Relaxed structures: PdAu6Cu

One point defect at a time was put into PdAu6Cu: Au-on-Cu antisite; Cu-on-Pd antisite; Au vacancy (next to 8 Au and 4 Pd). The perfect cell has 32 atoms. Its lattice was held, and the atoms relaxed.

PdAu6Cu (P4/mmm), relaxed in r2SCAN:
{"group": "P4/mmm", "cell": {"a": 4.048, "c": 8.045}, "sites": [["Au", "1c", 0.5, 0.5, 0], ["Au", "1d", 0.5, 0.5, 0.5], ["Au", "4i", 0, 0.5, 0.255], ["Cu", "1b", 0, 0, 0.5], ["Pd", "1a", 0, 0, 0]]}

PdAu6Cu (P4/mmm), relaxed in PBEsol:
{"group": "P4/mmm", "cell": {"a": 4.008, "c": 7.98}, "sites": [["Au", "1c", 0.5, 0.5, 0], ["Au", "1d", 0.5, 0.5, 0.5], ["Au", "4i", 0, 0.5, 0.2547], ["Cu", "1b", 0, 0, 0.5], ["Pd", "1a", 0, 0, 0]]}

A neutral Au-on-Cu antisite in PdAu6Cu (P4/mmm), 32-atom cell, relaxed in r2SCAN:
{"group": "I4/mmm", "cell": {"a": 8.096, "c": 16.09}, "sites": [["Au", "2a", 0, 0, 0], ["Au", "8f", 0.25, 0.25, 0.25], ["Au", "8h", 0.2452, 0.2452, 0.5], ["Au", "16n", 0, 0.2489, 0.3764], ["Au", "16n", 0, 0.2547, 0.1238], ["Cu", "2b", 0, 0, 0.5], ["Cu", "4c", 0, 0.5, 0], ["Pd", "4d", 0, 0.5, 0.25], ["Pd", "4e", 0, 0, 0.2487]]}

A neutral Au-on-Cu antisite in PdAu6Cu (P4/mmm), 32-atom cell, relaxed in PBEsol:
{"group": "I4/mmm", "cell": {"a": 8.015, "c": 15.96}, "sites": [["Au", "2a", 0, 0, 0], ["Au", "8f", 0.25, 0.25, 0.25], ["Au", "8h", 0.2455, 0.2455, 0.5], ["Au", "16n", 0, 0.2489, 0.3763], ["Au", "16n", 0, 0.2544, 0.1239], ["Cu", "2b", 0, 0, 0.5], ["Cu", "4c", 0, 0.5, 0], ["Pd", "4d", 0, 0.5, 0.25], ["Pd", "4e", 0, 0, 0.2488]]}

A neutral Cu-on-Pd antisite in PdAu6Cu (P4/mmm), 32-atom cell, relaxed in r2SCAN:
{"group": "I4/mmm", "cell": {"a": 8.096, "c": 16.09}, "sites": [["Au", "8f", 0.25, 0.25, 0.25], ["Au", "8h", 0.2474, 0.2474, 0], ["Au", "16n", 0, 0.2477, 0.1266], ["Au", "16n", 0, 0.2505, 0.3727], ["Cu", "2a", 0, 0, 0], ["Cu", "4d", 0, 0.5, 0.25], ["Cu", "4e", 0, 0, 0.2503], ["Pd", "2b", 0, 0, 0.5], ["Pd", "4c", 0, 0.5, 0]]}

A neutral Cu-on-Pd antisite in PdAu6Cu (P4/mmm), 32-atom cell, relaxed in PBEsol:
{"group": "I4/mmm", "cell": {"a": 8.015, "c": 15.96}, "sites": [["Au", "8f", 0.25, 0.25, 0.25], ["Au", "8h", 0.2475, 0.2475, 0], ["Au", "16n", 0, 0.2479, 0.1265], ["Au", "16n", 0, 0.2504, 0.3728], ["Cu", "2a", 0, 0, 0], ["Cu", "4d", 0, 0.5, 0.25], ["Cu", "4e", 0, 0, 0.2503], ["Pd", "2b", 0, 0, 0.5], ["Pd", "4c", 0, 0.5, 0]]}

A neutral Au vacancy (next to 8 Au and 4 Pd) in PdAu6Cu (P4/mmm), 32-atom cell, relaxed in r2SCAN:
{"group": "I4/mmm", "cell": {"a": 8.096, "c": 16.09}, "sites": [["Au", "2a", 0, 0, 0], ["Au", "4c", 0, 0.5, 0], ["Au", "4d", 0, 0.5, 0.25], ["Au", "4e", 0, 0, 0.2512], ["Au", "16n", 0, 0.246, 0.3754], ["Au", "16n", 0, 0.2505, 0.1275], ["Cu", "8f", 0.25, 0.25, 0.25], ["Pd", "8h", 0.2478, 0.2478, 0.5]]}

A neutral Au vacancy (next to 8 Au and 4 Pd) in PdAu6Cu (P4/mmm), 32-atom cell, relaxed in PBEsol:
{"group": "I4/mmm", "cell": {"a": 8.015, "c": 15.96}, "sites": [["Au", "2a", 0, 0, 0], ["Au", "4c", 0, 0.5, 0], ["Au", "4d", 0, 0.5, 0.25], ["Au", "4e", 0, 0, 0.251], ["Au", "16n", 0, 0.2462, 0.3754], ["Au", "16n", 0, 0.2506, 0.1272], ["Cu", "8f", 0.25, 0.25, 0.25], ["Pd", "8h", 0.2475, 0.2475, 0.5]]}
